Crystal record: B3N2P (P-6m2)

The starting structure is that of BN (P6_3/mmc), with 1/3 of the N replaced by P in one ordered arrangement.

How was it computed?
We optimised the atoms and lattice with plane-wave rev-vdW-DF2 in VASP, keeping the symmetry.

Computing times, on virtual CPUs of a shared server
Method | k-points | One run
rev-vdW-DF2 (VASP) | 13×13×2 | 1.9 min on 1 CPU
r2SCAN+rVV10 (VASP) | 13×13×2 | 13 min on 2 CPUs
One run is the wall time to compute the 12-atom cell from scratch, at fixed geometry with those k-points, plus any analysis of its bands, orbitals and charges, which differs between methods.

A machine-learned potential finds that this structure, once disturbed, distorts and gains at least 369 meV per atom. The density of states is a broadened average over interpolated bands, and can be 20% or more from the value at the Fermi level itself. The formation energy's elemental references include orthorhombic P.

Where are the atoms?
Hexagonal, P-6m2 (No. 187), with a = 2.595 Å, c = 19.962 Å
B 2i (2/3, 1/3, 0.1036), 2i (2/3, 1/3, 0.3351), 1e (2/3, 1/3, 0), 1f (2/3, 1/3, 1/2)
N 2h (1/3, 2/3, 0.3352), 1c (1/3, 2/3, 0), 1b (0, 0, 1/2)
P 2g (0, 0, 0.1647)

What does the calculation predict?
Property | rev-vdW-DF2
Formation energy (eV/atom) | −0.308
Volume per atom (Å³) | 9.70
Density of states within 0.4 eV of E_F (states/eV per atom) | 0.19

It has no band gap in rev-vdW-DF2, and the states at the Fermi level are mainly B p and P p. The tight-binding model GFN1-xTB has no result, as it relaxes the crystal to another structure.